Relaxed structures: InCdTiCl6

One point defect at a time was put into InCdTiCl6: Cl vacancy; In interstitial. The perfect cell has 27 atoms. Its lattice was held, and the atoms relaxed.

InCdTiCl6 (P312), spin-polarized, relaxed in r2SCAN:
{"group": "P312", "cell": {"a": 6.662, "c": 6.751}, "sites": [["Cd", "1a", 0, 0, 0], ["Cl", "6l", 0.3551, 0.0519, 0.7893], ["In", "1d", "1/3", "2/3", 0.5], ["Ti", "1e", "2/3", "1/3", 0]]}

A neutral Cl vacancy in InCdTiCl6 (P312), 27-atom cell, spin-polarized, relaxed in r2SCAN:
26
Lattice="6.6625 0 6.7512 -3.3312 5.7699 6.7512 -3.3312 -5.7699 6.7512" pbc="T T T"
Cl -0.684 -1.972 5.025
Cl -1.364 1.69 5.428
Cd -0.386 -0.199 6.85
Ti -3.384 1.96 6.868
Cl -2.039 -3.758 7.843
Cl 1.448 1.433 7.881
Cl 0.937 -2.072 7.962
Cl -2.392 3.78 8.202
Cl -2.302 0.33 8.419
Cl 4.707 0.418 8.43
In 0.206 3.601 9.796
In 3.307 -1.821 10.088
In -3.259 -2.004 10.337
Cl -4.539 0.276 11.898
Cl -1.312 1.713 11.928
Cl 1.738 -4.229 12.041
Cl -0.784 -2.034 12.246
Cl 2.416 3.701 12.165
Cl 2.219 0.224 12.259
Ti -3.342 1.93 13.271
Cd -6.635 -0.012 13.482
Cd -0.049 0.103 13.568
Ti 0.261 -3.652 13.794
Cl -2.34 0.28 14.835
Cl 1.249 1.864 15.022
Cl 0.787 -1.85 15.224

A neutral Cl vacancy in InCdTiCl6 (P312), 27-atom cell, spin-polarized, relaxed in PBEsol:
26
Lattice="6.6019 0 6.5953 -3.3009 5.7174 6.5953 -3.3009 -5.7174 6.5953" pbc="T T T"
Cl -0.786 -2.018 4.94
Cl -1.365 1.728 5.297
Cd -0.382 -0.187 6.661
Ti -3.351 1.947 6.698
Cl -2 -3.772 7.746
Cl 1.485 1.386 7.698
Cl 0.908 -2.066 7.783
Cl -2.389 3.721 8.047
Cl -2.295 0.346 8.218
Cl 4.662 0.442 8.253
In 0.227 3.502 9.544
In 3.227 -1.784 9.844
In -3.193 -1.964 10.099
Cl -4.484 0.254 11.616
Cl -1.344 1.712 11.626
Cl 1.757 -4.156 11.765
Cl 2.391 3.665 11.842
Cl 2.202 0.25 11.94
Cl -0.752 -2.033 11.971
Ti -3.326 1.902 12.987
Cd -6.563 -0.026 13.172
Cd -0.056 0.134 13.248
Ti 0.284 -3.599 13.491
Cl -2.332 0.257 14.502
Cl 1.249 1.889 14.658
Cl 0.827 -1.829 14.867

A neutral In interstitial in InCdTiCl6 (P312), 27-atom cell, spin-polarized, relaxed in PBEsol:
28
Lattice="6.6019 0 6.5953 -3.3009 5.7174 6.5953 -3.3009 -5.7174 6.5953" pbc="T T T"
Cl -1.443 1.706 4.88
Cl 2.271 0.346 5.025
Cl -0.761 -2.19 5.124
Cd 0.017 -0.009 6.224
Ti 3.346 1.866 6.605
Cd -3.257 5.678 6.605
Ti -0.027 -3.783 6.807
Cl -2.324 0.01 7.492
Cl 1.244 1.706 7.829
Cl -2.319 3.54 7.829
Cl 4.383 0.157 7.941
Cl -2.042 -3.977 8.106
Cl 0.683 -1.858 8.126
In -3.334 -1.915 9.91
In 3.31 -1.925 9.902
In -0.552 0.305 9.902
In -0.021 3.824 9.895
Cl 1.938 0.317 11.679
Cl 2.411 3.736 11.699
Cl 2.044 -3.895 11.864
Cl -0.867 -1.951 11.976
Cl -4.237 0.217 11.976
Cl -1.182 1.987 12.312
Ti 3.25 1.895 12.998
Cd 0.004 -0.031 13.58
Cl 1.504 1.733 14.681
Cl 0.824 -2.161 14.779
Cl -2.211 0.376 14.925
